Relaxed structures: Co2Ni2SiGe

In Co2Ni2SiGe, every Ni atom was replaced by Ti, Pd, Ir or Pt. Each began in the structure of Co2Ni2SiGe, and the atoms and the lattice relaxed within its symmetry.

Co2Ti2SiGe (P-6m2), held on the lattice of Co2Ni2SiGe, spin-polarized, relaxed in PBEsol:
{"group": "P-6m2", "cell": {"a": 3.89, "c": 4.965}, "sites": [["Co", "2i", "2/3", "1/3", 0.2452], ["Ge", "1d", "1/3", "2/3", 0.5], ["Si", "1a", 0, 0, 0], ["Ti", "1b", 0, 0, 0.5], ["Ti", "1c", "1/3", "2/3", 0]]}
